Relaxed structures: Nb2Co3Ag

Films of Nb2Co3Ag with (010) faces were cut to different thicknesses. Each has the bulk's composition, and bare surfaces. Indices refer to the conventional cell of the ordered crystal (Ama2). The in-plane lattice was held at the bulk's, and all atoms relaxed.

The (010) surface of Nb2Co3Ag (Ama2), 4.1 Å film, spin-polarized, relaxed in r2SCAN:
12
Lattice="5.1116 0 0 0 7.8023 0 0 0 15.9368" pbc="T T F"
Co 2.688 1.951 6.734
Ag 3.712 5.852 6.664
Nb 0.066 0.479 6.824
Nb 0.066 3.422 6.824
Co 1.137 5.852 7.427
Co 2.554 0 7.968
Co 2.554 3.901 7.968
Co 1.137 1.951 8.51
Nb 0.066 4.38 9.113
Nb 0.066 7.323 9.113
Co 2.688 5.852 9.203
Ag 3.712 1.951 9.273

The (010) surface of Nb2Co3Ag (Ama2), 4.1 Å film, spin-polarized, relaxed in PBEsol:
12
Lattice="5.0746 0 0 0 7.7653 0 0 0 15.9368" pbc="T T F"
Ag 3.623 5.824 6.619
Nb 0.007 0.478 6.813
Co 2.915 1.941 6.768
Nb 0.007 3.405 6.813
Co 1.082 5.824 7.624
Co 2.514 0 7.968
Co 2.514 3.883 7.968
Co 1.082 1.941 8.313
Nb 0.007 4.36 9.123
Nb 0.007 7.288 9.123
Co 2.915 5.824 9.169
Ag 3.623 1.941 9.318

The (010) surface of Nb2Co3Ag (Ama2), 8.3 Å film, relaxed in r2SCAN:
24
Lattice="5.1116 0 0 0 7.8023 0 0 0 20.0744" pbc="T T F"
Co 2.207 1.951 6.505
Nb 0.522 0.364 6.768
Nb 0.522 3.537 6.768
Ag 3.706 5.852 6.872
Co 1.064 5.852 7.716
Co 2.382 3.949 8.125
Co 2.382 7.754 8.125
Ag 3.908 1.951 8.448
Co 1.301 1.951 8.667
Nb 4.944 4.385 9.4
Co 2.787 5.852 9.365
Nb 4.944 7.318 9.4
Nb 2.388 0.484 10.674
Co 0.231 1.951 10.709
Nb 2.388 3.417 10.674
Co 3.857 5.852 11.408
Ag 1.352 5.852 11.627
Co 4.938 0.048 11.95
Co 4.938 3.853 11.95
Co 3.62 1.951 12.359
Ag 1.15 1.951 13.203
Nb 3.078 4.265 13.306
Nb 3.078 7.438 13.306
Co 4.763 5.852 13.569

The (010) surface of Nb2Co3Ag (Ama2), 8.3 Å film, relaxed in PBEsol:
24
Lattice="5.0746 0 0 0 7.7653 0 0 0 20.0744" pbc="T T F"
Co 2.207 1.941 6.526
Nb 0.472 0.375 6.796
Nb 0.472 3.508 6.796
Ag 3.691 5.824 6.902
Co 1.068 5.824 7.682
Co 2.38 3.921 8.107
Co 2.38 7.727 8.107
Ag 3.878 1.941 8.497
Co 1.295 1.941 8.675
Nb 4.928 4.367 9.406
Co 2.75 5.824 9.363
Nb 4.928 7.281 9.406
Nb 2.391 0.485 10.668
Co 0.213 1.941 10.711
Nb 2.391 3.398 10.668
Co 3.832 5.824 11.4
Ag 1.341 5.824 11.578
Co 4.917 0.039 11.967
Co 4.917 3.844 11.967
Co 3.606 1.941 12.393
Ag 1.154 1.941 13.173
Nb 3.009 4.257 13.278
Nb 3.009 7.391 13.278
Co 4.744 5.824 13.548

The (010) surface of Nb2Co3Ag (Ama2), 12.4 Å film, relaxed in r2SCAN:
36
Lattice="5.1116 0 0 0 7.8023 0 0 0 24.212" pbc="T T F"
Co 2.188 1.951 6.517
Nb 0.577 0.306 6.783
Nb 0.577 3.595 6.783
Ag 3.76 5.852 6.898
Co 1.142 5.852 7.762
Co 2.442 3.947 8.165
Co 2.442 7.756 8.165
Ag 3.964 1.951 8.311
Co 1.346 1.951 8.695
Nb 4.959 4.33 9.404
Co 2.93 5.852 9.416
Nb 4.959 7.374 9.404
Nb 2.481 0.528 10.675
Co 5.111 1.951 10.66
Nb 2.481 3.374 10.675
Ag 1.214 5.852 11.324
Co 3.71 5.852 11.616
Co 4.834 0 12.106
Co 4.834 3.901 12.106
Co 3.71 1.951 12.596
Ag 1.214 1.951 12.888
Nb 2.481 4.429 13.537
Nb 2.481 7.275 13.537
Co 5.111 5.852 13.552
Nb 4.959 0.428 14.808
Co 2.93 1.951 14.796
Nb 4.959 3.473 14.808
Co 1.346 5.852 15.517
Ag 3.964 5.852 15.901
Co 2.442 0.046 16.047
Co 2.442 3.855 16.047
Co 1.142 1.951 16.45
Ag 3.76 1.951 17.314
Nb 0.577 4.207 17.429
Nb 0.577 7.497 17.429
Co 2.188 5.852 17.695

The (010) surface of Nb2Co3Ag (Ama2), 12.4 Å film, relaxed in PBEsol:
36
Lattice="5.0746 0 0 0 7.7653 0 0 0 24.212" pbc="T T F"
Co 2.185 1.941 6.543
Nb 0.518 0.332 6.821
Nb 0.518 3.551 6.821
Ag 3.732 5.824 6.927
Co 1.121 5.824 7.743
Co 2.423 3.924 8.147
Co 2.423 7.724 8.147
Ag 3.916 1.941 8.386
Co 1.329 1.941 8.718
Nb 4.944 4.322 9.426
Co 2.885 5.824 9.411
Nb 4.944 7.326 9.426
Nb 2.481 0.512 10.689
Co 0.005 1.941 10.671
Nb 2.481 3.371 10.689
Ag 1.229 5.824 11.338
Co 3.702 5.824 11.6
Co 4.836 0 12.106
Co 4.836 3.883 12.106
Co 3.702 1.941 12.612
Ag 1.229 1.941 12.875
Nb 2.481 4.395 13.523
Co 0.005 5.824 13.541
Nb 2.481 7.253 13.523
Nb 4.944 0.439 14.786
Co 2.885 1.941 14.802
Nb 4.944 3.444 14.786
Co 1.329 5.824 15.494
Ag 3.916 5.824 15.826
Co 2.423 0.041 16.065
Co 2.423 3.841 16.065
Co 1.121 1.941 16.469
Ag 3.732 1.941 17.285
Nb 0.518 4.214 17.392
Nb 0.518 7.434 17.392
Co 2.185 5.824 17.669
